Relaxed structures: Ga4PAs3

Biaxial strain was applied to Ga4PAs3 in the (001) plane. Positive strain is tensile. The atoms and the rest of the lattice relaxed, so that the only stress is the imposed one.

Ga4PAs3 (Amm2), relaxed in r2SCAN+rVV10:
{"group": "Amm2", "cell": {"a": 3.957, "b": 7.911, "c": 11.177}, "sites": [["As", "2a", 0, 0, 0.8748], ["As", "4e", 0.5, 0.2497, 0.625], ["Ga", "2b", 0.5, 0, 0.0002], ["Ga", "2b", 0.5, 0, 0.4955], ["Ga", "4d", 0, 0.245, 0.2522], ["P", "2a", 0, 0, 0.3751]]}

Ga4PAs3 (Amm2), -3% biaxial strain in the (001) plane, relaxed in r2SCAN:
{"group": "Amm2", "cell": {"a": 3.851, "b": 7.7, "c": 11.498}, "sites": [["As", "2a", 0, 0, 0.8751], ["As", "4e", 0.5, 0.2492, 0.625], ["Ga", "2b", 0.5, 0, 0.0007], ["Ga", "2b", 0.5, 0, 0.4951], ["Ga", "4d", 0, 0.2453, 0.2521], ["P", "2a", 0, 0, 0.3748]]}

Ga4PAs3 (Amm2), -3% biaxial strain in the (001) plane, relaxed in PBEsol:
{"group": "Amm2", "cell": {"a": 3.846, "b": 7.687, "c": 11.489}, "sites": [["As", "2a", 0, 0, 0.8751], ["As", "4e", 0.5, 0.249, 0.625], ["Ga", "2b", 0.5, 0, 0.0007], ["Ga", "2b", 0.5, 0, 0.4948], ["Ga", "4d", 0, 0.2452, 0.2522], ["P", "2a", 0, 0, 0.3748]]}

Ga4PAs3 (Amm2), -3% biaxial strain in the (001) plane, relaxed in r2SCAN+rVV10:
{"group": "Amm2", "cell": {"a": 3.838, "b": 7.673, "c": 11.468}, "sites": [["As", "2a", 0, 0, 0.8751], ["As", "4e", 0.5, 0.2491, 0.625], ["Ga", "2b", 0.5, 0, 0.0007], ["Ga", "2b", 0.5, 0, 0.4951], ["Ga", "4d", 0, 0.2453, 0.2521], ["P", "2a", 0, 0, 0.3748]]}

Ga4PAs3 (Amm2), -1.5% biaxial strain in the (001) plane, relaxed in r2SCAN:
{"group": "Amm2", "cell": {"a": 3.911, "b": 7.819, "c": 11.358}, "sites": [["As", "2a", 0, 0, 0.8749], ["As", "4e", 0.5, 0.2496, 0.625], ["Ga", "2b", 0.5, 0, 0.0004], ["Ga", "2b", 0.5, 0, 0.4954], ["Ga", "4d", 0, 0.2451, 0.2521], ["P", "2a", 0, 0, 0.375]]}

Ga4PAs3 (Amm2), -1.5% biaxial strain in the (001) plane, relaxed in PBEsol:
{"group": "Amm2", "cell": {"a": 3.905, "b": 7.806, "c": 11.343}, "sites": [["As", "2a", 0, 0, 0.8747], ["As", "4e", 0.5, 0.2495, 0.625], ["Ga", "2b", 0.5, 0, 0.0003], ["Ga", "2b", 0.5, 0, 0.4953], ["Ga", "4d", 0, 0.2448, 0.2522], ["P", "2a", 0, 0, 0.3752]]}

Ga4PAs3 (Amm2), -1.5% biaxial strain in the (001) plane, relaxed in r2SCAN+rVV10:
{"group": "Amm2", "cell": {"a": 3.898, "b": 7.792, "c": 11.324}, "sites": [["As", "2a", 0, 0, 0.8749], ["As", "4e", 0.5, 0.2494, 0.625], ["Ga", "2b", 0.5, 0, 0.0005], ["Ga", "2b", 0.5, 0, 0.4953], ["Ga", "4d", 0, 0.2452, 0.2521], ["P", "2a", 0, 0, 0.3749]]}

Ga4PAs3 (Amm2), +1.5% biaxial strain in the (001) plane, relaxed in r2SCAN:
{"group": "Amm2", "cell": {"a": 4.03, "b": 8.057, "c": 11.071}, "sites": [["As", "2a", 0, 0, 0.8747], ["As", "4e", 0.5, 0.2499, 0.125], ["Ga", "2b", 0.5, 0, 0], ["Ga", "2b", 0.5, 0, 0.4957], ["Ga", "4d", 0, 0.2449, 0.2522], ["P", "2a", 0, 0, 0.3752]]}

Ga4PAs3 (Amm2), +1.5% biaxial strain in the (001) plane, relaxed in PBEsol:
{"group": "Amm2", "cell": {"a": 4.024, "b": 8.044, "c": 11.041}, "sites": [["As", "2a", 0, 0, 0.8746], ["As", "4e", 0.5, 0.2499, 0.6251], ["Ga", "2b", 0.5, 0, 0], ["Ga", "2b", 0.5, 0, 0.4955], ["Ga", "4d", 0, 0.2447, 0.2523], ["P", "2a", 0, 0, 0.3752]]}

Ga4PAs3 (Amm2), +1.5% biaxial strain in the (001) plane, relaxed in r2SCAN+rVV10:
{"group": "Amm2", "cell": {"a": 4.016, "b": 8.029, "c": 11.028}, "sites": [["As", "2a", 0, 0, 0.8746], ["As", "4e", 0.5, 0.25, 0.625], ["Ga", "2b", 0.5, 0, 0], ["Ga", "2b", 0.5, 0, 0.4957], ["Ga", "4d", 0, 0.2449, 0.2522], ["P", "2a", 0, 0, 0.3752]]}

Ga4PAs3 (Amm2), +3% biaxial strain in the (001) plane, relaxed in r2SCAN:
{"group": "Amm2", "cell": {"a": 4.089, "b": 8.176, "c": 10.924}, "sites": [["As", "2a", 0, 0, 0.8745], ["As", "4e", 0.5, 0.2497, 0.125], ["Ga", "2b", 0.5, 0, 0.4959], ["Ga", "2b", 0.5, 0, 0.9998], ["Ga", "4d", 0, 0.2447, 0.2522], ["P", "2a", 0, 0, 0.3753]]}

Ga4PAs3 (Amm2), +3% biaxial strain in the (001) plane, relaxed in PBEsol:
{"group": "Amm2", "cell": {"a": 4.084, "b": 8.163, "c": 10.885}, "sites": [["As", "2a", 0, 0, 0.8744], ["As", "4e", 0.5, 0.2498, 0.1251], ["Ga", "2b", 0.5, 0, 0.4958], ["Ga", "2b", 0.5, 0, 0.9998], ["Ga", "4d", 0, 0.2445, 0.2523], ["P", "2a", 0, 0, 0.3754]]}

Ga4PAs3 (Amm2), +3% biaxial strain in the (001) plane, relaxed in r2SCAN+rVV10:
{"group": "Amm2", "cell": {"a": 4.076, "b": 8.148, "c": 10.875}, "sites": [["As", "2a", 0, 0, 0.8744], ["As", "4e", 0.5, 0.2497, 0.125], ["Ga", "2b", 0.5, 0, 0.496], ["Ga", "2b", 0.5, 0, 0.9998], ["Ga", "4d", 0, 0.2447, 0.2522], ["P", "2a", 0, 0, 0.3754]]}

Ga4PAs3 (Amm2), +3% biaxial strain in the (001) plane, other dimensions held, relaxed in r2SCAN:
{"group": "Amm2", "cell": {"a": 4.089, "b": 8.176, "c": 11.216}, "sites": [["As", "2a", 0, 0, 0.8748], ["As", "4e", 0.5, 0.2497, 0.125], ["Ga", "2b", 0.5, 0, 0], ["Ga", "2b", 0.5, 0, 0.4958], ["Ga", "4d", 0, 0.245, 0.2521], ["P", "2a", 0, 0, 0.375]]}

Ga4PAs3 (Amm2), +3% biaxial strain in the (001) plane, other dimensions held, relaxed in PBEsol:
{"group": "Amm2", "cell": {"a": 4.084, "b": 8.163, "c": 11.193}, "sites": [["As", "2a", 0, 0, 0.8747], ["As", "4e", 0.5, 0.2498, 0.125], ["Ga", "2b", 0.5, 0, 0], ["Ga", "2b", 0.5, 0, 0.4956], ["Ga", "4d", 0, 0.2448, 0.2522], ["P", "2a", 0, 0, 0.3751]]}

Ga4PAs3 (Amm2), +3% biaxial strain in the (001) plane, other dimensions held, relaxed in r2SCAN+rVV10:
{"group": "Amm2", "cell": {"a": 4.076, "b": 8.148, "c": 11.177}, "sites": [["As", "2a", 0, 0, 0.8747], ["As", "4e", 0.5, 0.2498, 0.125], ["Ga", "2b", 0.5, 0, 0], ["Ga", "2b", 0.5, 0, 0.4958], ["Ga", "4d", 0, 0.245, 0.2521], ["P", "2a", 0, 0, 0.3751]]}
